Relaxed structures: In5P2As3

In In5P2As3 at 6 GPa, every In atom was replaced by Al or Ga. Each began in the structure of In5P2As3, and the atoms and the lattice relaxed at 6 GPa within its symmetry.

In5P2As3 (Cm), at 6 GPa, relaxed in r2SCAN+rVV10:
{"group": "Cm", "cell": {"a": 13.716, "b": 4.136, "c": 10.128, "beta": 119.53}, "sites": [["As", "2a", 0.0996, 0.5, 0.4023], ["As", "2a", 0.3994, 0, 0.5965], ["As", "2a", 0.4996, 0.5, 0.9993], ["In", "2a", 0.0038, 0, 0.749], ["In", "2a", 0.104, 0.5, 0.1524], ["In", "2a", 0.2004, 0, 0.5587], ["In", "2a", 0.2973, 0.5, 0.9495], ["In", "2a", 0.3947, 0, 0.3405], ["P", "2a", 0.202, 0, 0.8052], ["P", "2a", 0.2992, 0.5, 0.1967]]}

Al5P2As3 (Cm), at 6 GPa, relaxed in HSE06:
{"group": "Cm", "cell": {"a": 12.849, "b": 3.875, "c": 9.489, "beta": 119.51}, "sites": [["Al", "2a", 0.0042, 0, 0.7494], ["Al", "2a", 0.1043, 0.5, 0.1522], ["Al", "2a", 0.2004, 0, 0.5587], ["Al", "2a", 0.2968, 0.5, 0.9494], ["Al", "2a", 0.3944, 0, 0.3403], ["As", "2a", 0.0996, 0.5, 0.4023], ["As", "2a", 0.3996, 0, 0.5968], ["As", "2a", 0.4997, 0.5, 0.9995], ["P", "2a", 0.2019, 0, 0.8049], ["P", "2a", 0.2991, 0.5, 0.1964]]}

Al5P2As3 (Cm), at 6 GPa, relaxed in PBEsol:
{"group": "Cm", "cell": {"a": 12.822, "b": 3.868, "c": 9.468, "beta": 119.53}, "sites": [["Al", "2a", 0.1056, 0.5, 0.6599], ["Al", "2a", 0.2032, 0, 0.0506], ["Al", "2a", 0.2996, 0.5, 0.4411], ["Al", "2a", 0.3957, 0, 0.8477], ["Al", "2a", 0.4958, 0.5, 0.2507], ["As", "2a", 0.0004, 0, 0.0006], ["As", "2a", 0.1005, 0.5, 0.4034], ["As", "2a", 0.4004, 0, 0.5976], ["P", "2a", 0.2008, 0, 0.8036], ["P", "2a", 0.298, 0.5, 0.1948]]}

Al5P2As3 (Cm), at 6 GPa, relaxed in r2SCAN:
{"group": "Cm", "cell": {"a": 12.846, "b": 3.875, "c": 9.486, "beta": 119.52}, "sites": [["Al", "2a", 0.0041, 0, 0.7495], ["Al", "2a", 0.1041, 0.5, 0.1521], ["Al", "2a", 0.2004, 0, 0.5583], ["Al", "2a", 0.2969, 0.5, 0.9494], ["Al", "2a", 0.3946, 0, 0.3407], ["As", "2a", 0.0996, 0.5, 0.4022], ["As", "2a", 0.3997, 0, 0.597], ["As", "2a", 0.4997, 0.5, 0.9995], ["P", "2a", 0.2018, 0, 0.8047], ["P", "2a", 0.2991, 0.5, 0.1966]]}

Al5P2As3 (Cm), at 6 GPa, relaxed in r2SCAN+rVV10:
{"group": "Cm", "cell": {"a": 12.824, "b": 3.868, "c": 9.47, "beta": 119.52}, "sites": [["Al", "2a", 0.004, 0, 0.7494], ["Al", "2a", 0.1041, 0.5, 0.1522], ["Al", "2a", 0.2004, 0, 0.5583], ["Al", "2a", 0.2969, 0.5, 0.9494], ["Al", "2a", 0.3946, 0, 0.3407], ["As", "2a", 0.0996, 0.5, 0.4022], ["As", "2a", 0.3996, 0, 0.5969], ["As", "2a", 0.4997, 0.5, 0.9995], ["P", "2a", 0.2019, 0, 0.8047], ["P", "2a", 0.2992, 0.5, 0.1966]]}

Ga5P2As3 (Cm), at 6 GPa, relaxed in HSE06:
{"group": "Cm", "cell": {"a": 12.832, "b": 3.869, "c": 9.476, "beta": 119.5}, "sites": [["As", "2a", 0.0997, 0.5, 0.4024], ["As", "2a", 0.3996, 0, 0.5968], ["As", "2a", 0.4998, 0.5, 0.9995], ["Ga", "2a", 0.0044, 0, 0.7493], ["Ga", "2a", 0.1045, 0.5, 0.1523], ["Ga", "2a", 0.2004, 0, 0.5591], ["Ga", "2a", 0.2967, 0.5, 0.9494], ["Ga", "2a", 0.3943, 0, 0.3399], ["P", "2a", 0.2018, 0, 0.8048], ["P", "2a", 0.299, 0.5, 0.1963]]}

Ga5P2As3 (Cm), at 6 GPa, relaxed in PBEsol:
{"group": "Cm", "cell": {"a": 12.766, "b": 3.851, "c": 9.427, "beta": 119.52}, "sites": [["As", "2a", 0.0997, 0.5, 0.4026], ["As", "2a", 0.3995, 0, 0.5965], ["As", "2a", 0.4997, 0.5, 0.9994], ["Ga", "2a", 0.0045, 0, 0.7492], ["Ga", "2a", 0.1046, 0.5, 0.1524], ["Ga", "2a", 0.2004, 0, 0.5596], ["Ga", "2a", 0.2966, 0.5, 0.9494], ["Ga", "2a", 0.394, 0, 0.3394], ["P", "2a", 0.202, 0, 0.8052], ["P", "2a", 0.299, 0.5, 0.1962]]}

Ga5P2As3 (Cm), at 6 GPa, relaxed in r2SCAN:
{"group": "Cm", "cell": {"a": 12.798, "b": 3.86, "c": 9.451, "beta": 119.51}, "sites": [["As", "2a", 0.0002, 0, 0.0005], ["As", "2a", 0.1004, 0.5, 0.4032], ["As", "2a", 0.4003, 0, 0.5976], ["Ga", "2a", 0.1057, 0.5, 0.6601], ["Ga", "2a", 0.2033, 0, 0.0506], ["Ga", "2a", 0.2996, 0.5, 0.4409], ["Ga", "2a", 0.3955, 0, 0.8477], ["Ga", "2a", 0.4957, 0.5, 0.2507], ["P", "2a", 0.201, 0, 0.8037], ["P", "2a", 0.2982, 0.5, 0.1952]]}

Ga5P2As3 (Cm), at 6 GPa, relaxed in r2SCAN+rVV10:
{"group": "Cm", "cell": {"a": 12.763, "b": 3.849, "c": 9.425, "beta": 119.52}, "sites": [["As", "2a", 0.0997, 0.5, 0.4024], ["As", "2a", 0.3996, 0, 0.5968], ["As", "2a", 0.4997, 0.5, 0.9995], ["Ga", "2a", 0.0043, 0, 0.7493], ["Ga", "2a", 0.1045, 0.5, 0.1524], ["Ga", "2a", 0.2004, 0, 0.5591], ["Ga", "2a", 0.2967, 0.5, 0.9494], ["Ga", "2a", 0.3943, 0, 0.3399], ["P", "2a", 0.2018, 0, 0.8049], ["P", "2a", 0.299, 0.5, 0.1963]]}
